Relaxed structures: Rh2P

One point defect at a time was put into Rh2P: P vacancy; Rh-on-P antisite; P-on-Rh antisite. The perfect cell has 24 atoms. Its lattice was held, and the atoms relaxed.

Rh2P (Fm-3m), relaxed in PBE (VASP):
{"group": "Fm-3m", "cell": {"a": 5.543}, "sites": [["P", "4a", 0, 0, 0], ["Rh", "8c", 0.25, 0.25, 0.25]]}

A neutral P vacancy in Rh2P (Fm-3m), 24-atom cell, relaxed in PBE (VASP):
{"group": "Fm-3m", "cell": {"a": 11.086}, "sites": [["P", "4b", 0, 0, 0.5], ["P", "24d", 0, 0.25, 0.25], ["Rh", "32f", 0.1244, 0.1244, 0.3756], ["Rh", "32f", 0.1264, 0.1264, 0.1264]]}

A neutral Rh-on-P antisite in Rh2P (Fm-3m), 24-atom cell, relaxed in PBE (VASP):
{"group": "Fm-3m", "cell": {"a": 11.086}, "sites": [["P", "4b", 0, 0, 0.5], ["P", "24d", 0, 0.25, 0.25], ["Rh", "4a", 0, 0, 0], ["Rh", "32f", 0.1235, 0.1235, 0.3765], ["Rh", "32f", 0.1307, 0.1307, 0.1307]]}

A neutral P-on-Rh antisite in Rh2P (Fm-3m), 24-atom cell, relaxed in PBE (VASP):
{"group": "F-43m", "cell": {"a": 11.086}, "sites": [["P", "4a", 0, 0, 0], ["P", "16e", 0.1249, 0.1249, 0.6249], ["P", "16e", 0.1309, 0.1309, 0.1309], ["Rh", "4b", 0, 0, 0.5], ["Rh", "4c", 0.25, 0.25, 0.25], ["Rh", "4d", 0.25, 0.25, 0.75], ["Rh", "24f", 0, 0, 0.2431], ["Rh", "24g", 0.0011, 0.25, 0.75]]}
